Relaxed structures: W3MoSe4Te4

A uniaxial stress strained W3MoSe4Te4 along [001]. Positive strain is tensile. Indices refer to the conventional cell of the ordered crystal (Pmm2). The atoms and the rest of the lattice relaxed, so that the only stress is the imposed one.

W3MoSe4Te4 (Pmm2), -1% uniaxial strain along [001], relaxed in PBE+D3(BJ) (GPAW):
{"group": "Pmm2", "cell": {"a": 3.393, "b": 13.395, "c": 5.796}, "sites": [["Mo", "1a", 0, 0, 0.3109], ["Se", "2g", 0, 0.3744, 0.3416], ["Se", "2h", 0.5, 0.1253, 0.1588], ["Te", "2g", 0, 0.1368, 0.6527], ["Te", "2h", 0.5, 0.3626, 0.8464], ["W", "1b", 0, 0.5, 0.6675], ["W", "1c", 0.5, 0, 0.8337], ["W", "1d", 0.5, 0.5, 0.1889]]}

W3MoSe4Te4 (Pmm2), -2% uniaxial strain along [001], relaxed in PBE+D3(BJ) (GPAW):
{"group": "Pmm2", "cell": {"a": 3.4, "b": 13.426, "c": 5.738}, "sites": [["Mo", "1a", 0, 0, 0.3112], ["Se", "2g", 0, 0.3745, 0.3411], ["Se", "2h", 0.5, 0.1252, 0.1593], ["Te", "2g", 0, 0.1371, 0.6532], ["Te", "2h", 0.5, 0.3623, 0.8458], ["W", "1b", 0, 0.5, 0.6688], ["W", "1c", 0.5, 0, 0.8324], ["W", "1d", 0.5, 0.5, 0.1886]]}

W3MoSe4Te4 (Pmm2), -3% uniaxial strain along [001], relaxed in PBE+D3(BJ) (GPAW):
{"group": "Pmm2", "cell": {"a": 3.406, "b": 13.456, "c": 5.679}, "sites": [["Mo", "1a", 0, 0, 0.3115], ["Se", "2g", 0, 0.3746, 0.3407], ["Se", "2h", 0.5, 0.1251, 0.1598], ["Te", "2g", 0, 0.1374, 0.6537], ["Te", "2h", 0.5, 0.362, 0.8452], ["W", "1b", 0, 0.5, 0.6702], ["W", "1c", 0.5, 0, 0.8311], ["W", "1d", 0.5, 0.5, 0.1883]]}

W3MoSe4Te4 (Pmm2), -3% uniaxial strain along [001], other dimensions held, relaxed in PBE+D3(BJ) (GPAW):
{"group": "Pmm2", "cell": {"a": 3.388, "b": 13.362, "c": 5.679}, "sites": [["Mo", "1a", 0, 0, 0.3117], ["Se", "2g", 0, 0.3735, 0.3406], ["Se", "2h", 0.5, 0.1263, 0.16], ["Te", "2g", 0, 0.1383, 0.6536], ["Te", "2h", 0.5, 0.361, 0.8453], ["W", "1b", 0, 0.5, 0.6695], ["W", "1c", 0.5, 0, 0.8318], ["W", "1d", 0.5, 0.5, 0.1881]]}
